Monoclinic MoMnBr5 from first principles

MoMnBr5 was derived from MoMnF5 (C2/c) by replacing F by Br.

VASP relaxed the cell in r2SCAN, with PBE PAW potentials (Mn_pv, Br, Mo_sv), a 520 eV cutoff, Gaussian smearing of 0.02 eV. That geometry also served for G0W0@r2SCAN (VASP). A copy was also relaxed with PBEsol (GPAW).

Computing times, on virtual CPUs of a shared Intel Xeon server
Method | k-points | One run
r2SCAN (VASP) | 4×4×3 | not given
r2SCAN (GPAW) | 4×4×3 | 40 min on 8 CPUs
PBEsol (GPAW) | 4×4×3 | 5.2 min on 8 CPUs
rMS-RPBEl (VASP) | 4×4×3 | not given
HSE06 (VASP) | 3×3×2 | not given
G0W0@r2SCAN (VASP) | 2×2×2 | not given
evGW0@r2SCAN (VASP) | 2×2×1 | not given
PBEsol+DMFT (w2dynamics) | 6×6×4 | not given
One run is the wall time to compute the 14-atom cell from scratch, at fixed geometry with those k-points, plus any analysis of its bands, orbitals and charges, which differs between methods. DMFT's k-points and times are for primitive cells, which can have fewer atoms, and one run covers its bands and all the iterations of its loop.

An atom moved by 1.5 Å as the cell relaxed, so its bonds may not be those that it was built with. The cell's proportions changed by 41% as it relaxed. The G0W0@r2SCAN gap is rough, as its basis and k-mesh aren't fully converged. The formation energy's elemental references include the Br2 molecule and antiferromagnetic fcc Mn. The spins were started antiparallel, and another order may lie lower.

The crystal is monoclinic (C2/c). Its primitive cell in fractional coordinates:
a, b, c = 7.114, 7.114, 10.097 Å; α, β, γ = 110.44°, 110.44°, 90.28°
Br 0.9244 0.0756 0.25
Br 0.0756 0.9244 0.75
Br 0.797 0.299 0.982
Br 0.203 0.701 0.018
Br 0.701 0.203 0.518
Br 0.299 0.797 0.482
Br 0.7563 0.6592 0.3458
Br 0.2437 0.3408 0.6542
Br 0.3408 0.2437 0.1542
Br 0.6592 0.7563 0.8458
Mn 0.3744 0.6256 0.25
Mn 0.6256 0.3744 0.75
Mo 0 0 0
Mo 0 0 0.5

Method | Band gap (eV) | Formation energy (eV/atom) | Spin moment per atom (μB) | Volume per atom (Å³)
r2SCAN | 1.31 | −1.009 | 0.29 | 31.71
G0W0@r2SCAN | 2.63 | n/a | n/a | n/a
PBEsol | 0.64 | −0.643 | 0.29 | 30.22

In r2SCAN the valence edge is mainly Mo d and Br p; the conduction edge is mainly Mo d. The self-consistent evGW0@r2SCAN in the program VASP gives a band gap of 3.12 eV. Dynamical mean-field theory (PBEsol+DMFT in w2dynamics; U = 6.8 eV and J = 0.76 eV on Mn d; U = 3.7 eV and J = 0.53 eV on Mo d; a static U of 3 eV on Br p) describes the paramagnet at 600 K. Such results depend on U and J, and a gap is typically 0.6 eV off. The paramagnet is an insulator, whose states are 71% Mn and Mo d just below the gap and 86% just above. It has a gap of about 1.4 eV and unscreened d moments of up to 4.8 μB.